Relaxed structures: AuAlS3

Films of AuAlS3 with (010) faces were cut to different thicknesses. Each has the bulk's composition, and bare surfaces. Indices refer to the conventional cell of the ordered crystal (Cc). The in-plane lattice was held at the bulk's, and all atoms relaxed.

The (010) surface of AuAlS3 (Cc), 5.6 Å film, relaxed in PBEsol (VASP):
10
Lattice="6.7743 0.0001 0 -1.9869 5.0904 0 0 0 18.1619" pbc="T T F"
S 5.316 2.96 7.146
S 4.06 0.024 7.512
S 1.681 2.015 8
Al 3.503 3.46 8.18
Au 5.312 1.376 8.936
Au 0.931 3.921 9.226
Al 1.109 0.915 9.982
S 4.074 4.561 10.162
S -0.32 2.569 10.65
S 2.922 0.415 11.016

The (010) surface of AuAlS3 (Cc), 11.3 Å film, relaxed in PBEsol (VASP):
20
Lattice="6.7743 0.0001 0 -1.9869 5.0904 0 0 0 23.792" pbc="T T F"
S 5.523 2.997 7.034
S 4.147 0.073 7.336
S 1.813 2.107 7.807
Al 3.576 3.432 7.837
Au 5.487 1.35 8.745
Au 1.036 3.94 9.058
S 3.877 4.457 10.013
S -0.265 2.595 10.475
S 2.791 0.7 10.618
Al 0.601 0.567 11.203
Al 3.988 0.567 12.589
S 6.178 0.7 13.174
S 3.122 2.595 13.317
S 0.49 4.457 13.779
Au 4.423 3.94 14.734
Au 2.1 1.35 15.047
S 5.201 2.107 15.985
Al 0.188 3.431 15.955
S 0.76 0.073 16.456
S 2.136 2.997 16.758

The (010) surface of AuAlS3 (Cc), 16.9 Å film, relaxed in PBEsol (VASP):
30
Lattice="6.7743 0.0001 0 -1.9869 5.0904 0 0 0 29.4222" pbc="T T F"
S -1.011 2.94 7.335
S 2.511 5.08 7.434
S 2.039 2.005 7.755
Al 3.777 3.307 8.102
Au 5.731 1.239 8.98
Au 1.206 3.835 8.989
S 4.022 4.384 10.339
S 2.866 0.604 10.414
S 0.022 2.551 10.621
Al 0.803 0.543 11.546
Al 2.042 4.957 12.205
S 2.906 2.989 13.125
S 5.712 1.06 13.17
S 0.017 4.953 13.412
Au 4.072 4.33 14.657
Au 1.679 1.785 14.765
S 4.398 2.408 16.011
S 0.513 0.443 16.297
S 1.331 3.606 16.252
Al -0.352 2.412 17.217
Al 3.197 3.089 17.876
S 4.403 0.005 18.802
S 5.26 3.149 19.008
S 1.629 1.839 19.083
Au 5.587 1.29 20.434
Au 1.351 3.784 20.443
Al 1.383 0.762 21.321
S 4.433 4.55 21.667
S 0.117 2.535 21.988
S 3.369 0.395 22.087

The (010) surface of AuAlS3 (Cc), 22.5 Å film, relaxed in PBEsol (VASP):
40
Lattice="6.7743 0.0001 0 -1.9869 5.0904 0 0 0 35.0524" pbc="T T F"
S -0.891 2.822 7.305
S 2.635 4.957 7.404
S 2.172 1.872 7.75
Al 3.901 3.19 8.082
Au 5.85 1.121 8.95
Au 1.328 3.714 8.957
S 4.142 4.27 10.316
S 2.982 0.465 10.399
S 0.135 2.442 10.584
Al 0.913 0.444 11.522
Al 2.18 4.837 12.193
S 3.054 2.868 13.117
S 5.848 0.939 13.154
S 0.139 4.88 13.382
Au 1.787 1.696 14.749
Au 4.228 4.216 14.659
S 1.428 3.708 15.948
S 4.503 2.406 16.167
S 0.559 0.406 16.31
Al -0.465 3.361 17.297
Al 2.922 3.361 17.756
S 3.946 0.406 18.743
S 1.116 2.406 18.886
S 4.815 3.708 19.104
Au 5.174 1.696 20.304
Au 0.841 4.216 20.394
S 3.526 4.88 21.67
S 2.461 0.939 21.899
S -0.333 2.868 21.935
Al -1.207 4.837 22.859
Al 4.3 0.444 23.53
S 3.522 2.442 24.468
S 6.369 0.465 24.653
S 0.755 4.27 24.736
Au 2.463 1.121 26.103
Au 4.715 3.714 26.095
Al 0.514 3.19 26.97
S 5.559 1.872 27.303
S -0.752 4.957 27.649
S 2.496 2.822 27.747
